Computed properties of ScTi3N4 (Cmmm)

The starting structure is that of TiN (Fm-3m), with 1/4 of the Ti replaced by Sc in one ordered arrangement.

Structure relaxed by PBEsol in the program VASP. Relaxed separately: the machine-learned potential PET-OMat-S.

Computing times, on virtual CPUs of a shared server
Method | k-points | One run
PBEsol (VASP) | 8×8×12 | not given
r2SCAN (Quantum ESPRESSO) | 8×8×12 | 9 min on 6 CPUs
PET-OMat-S | n/a | under 1 s on 1 CPU
One run is the wall time to compute the 8-atom cell from scratch, at fixed geometry with those k-points, plus any analysis of its bands, orbitals and charges, which differs between methods.

The density of states is a broadened average over interpolated bands, and can be 20% or more from the value at the Fermi level itself.

data_ScTi3N4
_symmetry_space_group_name_H-M 'Cmmm'
_symmetry_Int_Tables_number 65
_cell_length_a 6.038
_cell_length_b 8.529
_cell_length_c 3.013
_cell_angle_alpha 90
_cell_angle_beta 90
_cell_angle_gamma 90
loop_
_atom_site_label
_atom_site_fract_x
_atom_site_fract_y
_atom_site_fract_z
N1 0 0.2457 0
N2 0.241 0 0.5
Sc1 0 0.5 0
Ti1 0 0 0
Ti2 0.25 0.25 0.5

Property | Method and value
Formation energy (eV/atom) | PBEsol gives −1.985, PET-OMat-S gives −1.826
Bulk modulus (GPa) | PET-OMat-S gives 250
Density of states within 0.4 eV of E_F (states/eV per atom) | PBEsol gives 0.37

The tight-binding model GFN1-xTB disagrees on the bulk modulus, giving 175 GPa.

At 0 K, PET-OMat-S finds no imaginary vibration in a supercell of 64 atoms.